Relaxed structures: SnSi2N4

In SnSi2N4, a fraction x of the Sn atoms was replaced by Ge. Every composition used one cell of 14 atoms with 2 of these sites, and the atoms and the lattice relaxed.

SnGeSi4N8 (Pm), relaxed in r2SCAN (VASP):
{"group": "Pm", "cell": {"a": 7.76, "b": 3.013, "c": 7.905, "beta": 118.58}, "sites": [["Ge", "1b", 0.8382, 0.5, 0.2293], ["N", "1a", 0.2787, 0, 0.9943], ["N", "1a", 0.337, 0, 0.6755], ["N", "1a", 0.7067, 0, 0.6742], ["N", "1a", 0.9884, 0, 0.2962], ["N", "1b", 0.0258, 0.5, 0.6816], ["N", "1b", 0.3117, 0.5, 0.3715], ["N", "1b", 0.6608, 0.5, 0.961], ["N", "1b", 0.6859, 0.5, 0.3494], ["Si", "1a", 0.1616, 0, 0.7516], ["Si", "1a", 0.2423, 0, 0.4283], ["Si", "1a", 0.5923, 0, 0.8222], ["Si", "1b", 0.7729, 0.5, 0.5969], ["Sn", "1b", 0.3976, 0.5, 0.1681]]}

GeSi2N4 (Pm), relaxed in r2SCAN (VASP):
{"group": "Pm", "cell": {"a": 7.727, "b": 2.962, "c": 7.752, "beta": 119.68}, "sites": [["Ge", "1b", 0.4015, 0.5, 0.1731], ["Ge", "1b", 0.8288, 0.5, 0.2295], ["N", "1a", 0.3162, 0, 0.018], ["N", "1a", 0.333, 0, 0.6683], ["N", "1a", 0.7041, 0, 0.6732], ["N", "1a", 0.9825, 0, 0.2998], ["N", "1b", 0.0294, 0.5, 0.6954], ["N", "1b", 0.3049, 0.5, 0.3467], ["N", "1b", 0.6597, 0.5, 0.958], ["N", "1b", 0.6703, 0.5, 0.3427], ["Si", "1a", 0.1706, 0, 0.7624], ["Si", "1a", 0.2377, 0, 0.4147], ["Si", "1a", 0.5903, 0, 0.8204], ["Si", "1b", 0.7709, 0.5, 0.5979]]}
